Relaxed structures: CuInS2

The amount of Cd in CuInS2 was varied, by putting it in place of one Cu atom in cells of 40 and 16 atoms. In each cell the atoms and the lattice relaxed.

Cd substituting for Cu in CuInS2 (I-42d), 10% Cd, relaxed in r2SCAN (our DFT code):
{"group": "I-4", "cell": {"a": 12.449, "c": 11.244}, "sites": [["Cd", "2c", 0, 0.5, 0.25], ["Cu", "2b", 0, 0, 0.5], ["Cu", "8g", 0.0996, 0.2953, 0.9949], ["Cu", "8g", 0.1004, 0.7995, 0.7507], ["In", "2a", 0, 0, 0], ["In", "2d", 0, 0.5, 0.75], ["In", "8g", 0.0989, 0.8057, 0.2472], ["In", "8g", 0.1046, 0.2971, 0.5053], ["S", "8g", 0.0362, 0.1432, 0.6259], ["S", "8g", 0.0441, 0.6614, 0.8742], ["S", "8g", 0.0598, 0.6512, 0.3863], ["S", "8g", 0.063, 0.1554, 0.1237], ["S", "8g", 0.2396, 0.7448, 0.6276]]}

Cd substituting for Cu in CuInS2 (I-42d), 10% Cd, relaxed in PBEsol (our DFT code):
{"group": "I-4", "cell": {"a": 12.357, "c": 11.154}, "sites": [["Cd", "2c", 0, 0.5, 0.25], ["Cu", "2b", 0, 0, 0.5], ["Cu", "8g", 0.0997, 0.2951, 0.9948], ["Cu", "8g", 0.1003, 0.7997, 0.7506], ["In", "2a", 0, 0, 0], ["In", "2d", 0, 0.5, 0.75], ["In", "8g", 0.0988, 0.8056, 0.2472], ["In", "8g", 0.1047, 0.2972, 0.5053], ["S", "8g", 0.0346, 0.1423, 0.6258], ["S", "8g", 0.0432, 0.6633, 0.8739], ["S", "8g", 0.061, 0.6499, 0.3871], ["S", "8g", 0.0648, 0.1562, 0.1238], ["S", "8g", 0.2378, 0.7441, 0.6278]]}

Cd substituting for Cu in CuInS2 (I-42d), 10% Cd, relaxed in SOGGA (VASP):
{"group": "I-4", "cell": {"a": 12.307, "c": 11.121}, "sites": [["Cd", "2c", 0, 0.5, 0.25], ["Cu", "2b", 0, 0, 0.5], ["Cu", "8g", 0.0999, 0.2949, 0.9947], ["Cu", "8g", 0.1001, 0.7996, 0.7507], ["In", "2a", 0, 0, 0], ["In", "2d", 0, 0.5, 0.75], ["In", "8g", 0.0986, 0.8057, 0.2471], ["In", "8g", 0.105, 0.2971, 0.5055], ["S", "8g", 0.0345, 0.1422, 0.6258], ["S", "8g", 0.0431, 0.6633, 0.874], ["S", "8g", 0.061, 0.6502, 0.3874], ["S", "8g", 0.065, 0.1562, 0.1237], ["S", "8g", 0.2378, 0.7441, 0.628]]}

Cd substituting for Cu in CuInS2 (I-42d), 10% Cd, relaxed in r2SCAN+SOC (our DFT code):
{"group": "I-4", "cell": {"a": 12.447, "c": 11.241}, "sites": [["Cd", "2c", 0, 0.5, 0.25], ["Cu", "2b", 0, 0, 0.5], ["Cu", "8g", 0.0996, 0.2952, 0.9949], ["Cu", "8g", 0.1004, 0.7994, 0.7507], ["In", "2a", 0, 0, 0], ["In", "2d", 0, 0.5, 0.75], ["In", "8g", 0.0989, 0.8057, 0.2472], ["In", "8g", 0.1046, 0.2971, 0.5053], ["S", "8g", 0.0362, 0.1432, 0.6259], ["S", "8g", 0.0441, 0.6614, 0.8742], ["S", "8g", 0.0598, 0.6512, 0.3863], ["S", "8g", 0.0629, 0.1554, 0.1238], ["S", "8g", 0.2396, 0.7449, 0.6275]]}

Cd substituting for Cu in CuInS2 (I-42d), 10% Cd, relaxed in HSE06 (our DFT code):
{"group": "I-4", "cell": {"a": 12.515, "c": 11.294}, "sites": [["Cd", "2c", 0, 0.5, 0.25], ["Cu", "2b", 0, 0, 0.5], ["Cu", "8g", 0.099, 0.296, 0.9957], ["Cu", "8g", 0.1008, 0.7995, 0.7504], ["In", "2a", 0, 0, 0], ["In", "2d", 0, 0.5, 0.75], ["In", "8g", 0.0994, 0.8054, 0.2472], ["In", "8g", 0.1039, 0.2972, 0.5049], ["S", "8g", 0.0392, 0.1447, 0.626], ["S", "8g", 0.0458, 0.6582, 0.874], ["S", "8g", 0.0576, 0.6524, 0.3843], ["S", "8g", 0.0596, 0.1539, 0.1238], ["S", "8g", 0.2424, 0.7461, 0.6263]]}

Cd substituting for Cu in CuInS2 (I-42d), 25% Cd, relaxed in r2SCAN (our DFT code):
16
Lattice="-2.8094 2.8094 5.6912 2.8094 -2.8094 5.6912 5.6579 5.6577 0" pbc="T T T"
Cd 0.01 2.819 2.853
In 2.839 5.648 2.9
S 4.23 4.051 4.235
S 1.517 1.483 4.407
Cu 2.832 2.915 5.685
In 5.557 5.634 5.683
In 0.12 5.662 5.683
Cu 2.846 8.381 5.685
S 4.173 1.54 7.019
S 7.124 4.137 7.019
S 1.629 4.25 7.128
S 4.049 7.046 7.128
In 0.01 2.819 8.466
Cu 2.839 5.648 8.527
S 4.257 4.436 9.927
S 1.312 1.346 10.098

Cd substituting for Cu in CuInS2 (I-42d), 25% Cd, relaxed in PBEsol (our DFT code):
16
Lattice="-2.7888 2.7882 5.6483 2.7888 -2.7882 5.6483 5.6114 5.6102 0" pbc="T T T"
Cd 0.008 2.797 2.83
In 2.814 5.602 2.883
S 4.202 3.995 4.205
S 1.517 1.493 4.374
Cu 2.816 2.891 5.643
In 0.111 5.613 5.639
In 5.517 5.59 5.639
Cu 2.812 8.313 5.643
S 4.121 1.531 6.961
S 7.085 4.096 6.961
S 1.635 4.213 7.075
S 3.993 6.99 7.075
In 0.008 2.797 8.4
Cu 2.814 5.602 8.465
S 4.215 4.421 9.853
S 1.289 1.313 10.022

Cd substituting for Cu in CuInS2 (I-42d), 25% Cd, relaxed in SOGGA (VASP):
16
Lattice="-2.777 2.7763 5.6316 2.777 -2.7763 5.6316 5.5913 5.5897 0" pbc="T T T"
Cd 0.009 2.786 2.821
In 2.805 5.58 2.875
S 4.185 3.979 4.192
S 1.513 1.483 4.365
Cu 2.804 2.883 5.627
In 0.117 5.591 5.621
In 5.493 5.57 5.621
Cu 2.806 8.278 5.627
S 4.109 1.528 6.937
S 7.055 4.08 6.937
S 1.631 4.198 7.057
S 3.979 6.962 7.057
In 0.009 2.786 8.373
Cu 2.805 5.58 8.442
S 4.202 4.405 9.823
S 1.283 1.312 9.997

Cd substituting for Cu in CuInS2 (I-42d), 25% Cd, relaxed in r2SCAN+SOC (our DFT code):
16
Lattice="-2.8106 2.8106 5.6905 2.8106 -2.8106 5.6905 5.6537 5.6537 0" pbc="T T T"
Cd 0.008 2.819 2.853
In 2.835 5.646 2.9
S 4.228 4.049 4.234
S 1.515 1.481 4.405
Cu 2.83 2.913 5.684
In 5.553 5.629 5.684
In 0.116 5.662 5.684
Cu 2.84 8.379 5.684
S 4.171 1.538 7.017
S 7.12 4.132 7.017
S 1.624 4.247 7.127
S 4.045 7.044 7.127
In 0.008 2.819 8.467
Cu 2.835 5.646 8.525
S 4.253 4.431 9.924
S 1.312 1.346 10.095

Cd substituting for Cu in CuInS2 (I-42d), 25% Cd, relaxed in HSE06 (our DFT code):
16
Lattice="-2.8269 2.8291 5.7177 2.8269 -2.8291 5.7177 5.6754 5.6798 0" pbc="T T T"
Cd 0.005 2.835 2.865
In 2.843 5.674 2.906
S 4.235 4.112 4.257
S 1.5 1.459 4.404
Cu 2.83 2.92 5.714
In 0.108 5.695 5.712
In 5.578 5.654 5.712
Cu 2.857 8.429 5.714
S 4.213 1.526 7.064
S 7.127 4.165 7.064
S 1.573 4.264 7.162
S 4.113 7.085 7.162
In 0.005 2.835 8.52
Cu 2.843 5.674 8.566
S 4.278 4.407 9.974
S 1.338 1.381 10.122
